Computed properties of Zr2SnMoSe8 (P2/m)

Zr2SnMoSe8 was modelled from ZrMoTe4 (P21/m; itself made from MoTe2 by substitution) by replacing 50% of the Mo by Sn in an ordered pattern, then replacing Te by Se.

Method
Structure relaxed by rVV10 in our DFT code. Also run on that structure: r2SCAN (our DFT code) and SCAN (VASP).

Computing times, on virtual CPUs of a shared Intel Xeon (Granite Rapids) server
Method | k-points | One run
rVV10 (our DFT code) | 5×9×3 | 2.1 min on 2 CPUs
r2SCAN (our DFT code) | 5×9×3 | 4.2 min on 1 CPU
SCAN (VASP) | 5×9×3 | not given
HSE06 (our DFT code) | 3×5×2 | 2.6 min on 6 CPUs
One run is the wall time to compute the 12-atom cell from scratch, at fixed geometry with those k-points, plus any analysis of its bands, orbitals and charges, which differs between methods.

A machine-learned potential finds that this structure, once disturbed, distorts and gains at least 23 meV per atom. The density of states is a broadened average over interpolated bands, and can be 20% or more from the value at the Fermi level itself. The geometry comes from the rVV10 functional, which tends to make lattice constants too large, by up to about 3%.

Properties
Property | Method and value
Formation energy (eV/atom) | rVV10 gives −0.786
Volume per atom (Å³) | rVV10 gives 25.84
Density of states within 0.4 eV of E_F (states/eV per atom) | rVV10 gives 0.41, r2SCAN gives 0.33, SCAN gives 0.33

It has no band gap in rVV10, and the states at the Fermi level are mainly Se p and Mo d.

Structure
The crystal is monoclinic (P2/m). Its primitive cell in POSCAR format:
Zr2SnMoSe8
1.0
6.7499 0 -0.2991
0 3.7463 0
-1.741 0 12.3386
Zr Sn Mo Se
2 1 1 8
Direct
0.25 0.25 0
0.75 0.75 0
0.25 0.75 0.5
0.75 0.25 0.5
0.5525 0.75 0.3758
0.4986 0.25 0.6277
0.6241 0.25 0.1301
0.3754 0.75 0.8692
0.1246 0.75 0.1308
0.8759 0.25 0.8699
0.0014 0.25 0.3723
0.9475 0.75 0.6242